Relaxed structures: CoSnF6

In CoSnF6, one Co atom in 4 was replaced by Mn, Fe or Cu. All runs used one cell of 32 atoms, in which the atoms and the lattice relaxed.

CoSnF6 (R-3), spin-polarized, relaxed in r2SCAN:
{"group": "R-3", "cell": {"a": 5.171, "c": 13.825}, "sites": [["Co", "3a", 0, 0, 0], ["F", "18f", 0.0053, 0.3729, 0.2491], ["Sn", "3b", 0, 0, 0.5]]}

Mn substituting for Co in CoSnF6 (R-3), 1 in 4, spin-polarized, relaxed in r2SCAN:
{"group": "R-3", "cell": {"a": 10.388, "c": 13.948}, "sites": [["Co", "9e", 0, 0.5, 0], ["F", "18f", 0.0014, 0.1881, 0.7519], ["F", "18f", 0.0066, 0.6897, 0.7481], ["F", "18f", 0.0169, 0.8466, 0.9124], ["F", "18f", 0.0209, 0.1647, 0.4181], ["Mn", "3a", 0, 0, 0], ["Sn", "3b", 0, 0, 0.5], ["Sn", "9d", 0, 0.5, 0.5]]}

Mn substituting for Co in CoSnF6 (R-3), 1 in 4, spin-polarized, relaxed in PBEsol:
{"group": "R-3", "cell": {"a": 10.547, "c": 13.868}, "sites": [["Co", "9e", 0, 0.5, 0], ["F", "18f", 0.0005, 0.8082, 0.248], ["F", "18f", 0.0049, 0.6939, 0.7476], ["F", "18f", 0.0221, 0.8526, 0.9136], ["F", "18f", 0.0268, 0.1661, 0.4176], ["Mn", "3a", 0, 0, 0], ["Sn", "3b", 0, 0, 0.5], ["Sn", "9d", 0, 0.5, 0.5]]}

Fe substituting for Co in CoSnF6 (R-3), 1 in 4, spin-polarized, relaxed in r2SCAN:
{"group": "R-3", "cell": {"a": 10.351, "c": 13.893}, "sites": [["Co", "9e", 0, 0.5, 0], ["F", "18f", 0.0023, 0.1872, 0.7511], ["F", "18f", 0.0043, 0.6874, 0.7498], ["F", "18f", 0.0183, 0.8498, 0.9142], ["F", "18f", 0.0183, 0.1643, 0.4179], ["Fe", "3a", 0, 0, 0], ["Sn", "3b", 0, 0, 0.5], ["Sn", "9d", 0, 0.5, 0.5]]}

Fe substituting for Co in CoSnF6 (R-3), 1 in 4, spin-polarized, relaxed in PBEsol:
{"group": "R-3", "cell": {"a": 10.487, "c": 13.839}, "sites": [["Co", "9e", 0, 0.5, 0], ["F", "18f", 0.0015, 0.191, 0.7509], ["F", "18f", 0.0027, 0.6909, 0.7501], ["F", "18f", 0.0227, 0.8564, 0.9157], ["F", "18f", 0.0234, 0.1658, 0.4174], ["Fe", "3a", 0, 0, 0], ["Sn", "3b", 0, 0, 0.5], ["Sn", "9d", 0, 0.5, 0.5]]}

Cu substituting for Co in CoSnF6 (R-3), 1 in 4, spin-polarized, relaxed in r2SCAN:
{"group": "R-3", "cell": {"a": 10.311, "c": 13.854}, "sites": [["Co", "9e", 0, 0.5, 0], ["Cu", "3a", 0, 0, 0], ["F", "18f", 0.0017, 0.686, 0.7507], ["F", "18f", 0.0019, 0.1863, 0.7505], ["F", "18f", 0.0167, 0.164, 0.4175], ["F", "18f", 0.0199, 0.8507, 0.915], ["Sn", "3b", 0, 0, 0.5], ["Sn", "9d", 0, 0.5, 0.5]]}

Cu substituting for Co in CoSnF6 (R-3), 1 in 4, spin-polarized, relaxed in PBEsol:
{"group": "R-3", "cell": {"a": 10.464, "c": 13.81}, "sites": [["Co", "9e", 0, 0.5, 0], ["Cu", "3a", 0, 0, 0], ["F", "18f", 0.0004, 0.6907, 0.7492], ["F", "18f", 0.0011, 0.8102, 0.2496], ["F", "18f", 0.0228, 0.1656, 0.4172], ["F", "18f", 0.0239, 0.854, 0.9147], ["Sn", "3b", 0, 0, 0.5], ["Sn", "9d", 0, 0.5, 0.5]]}
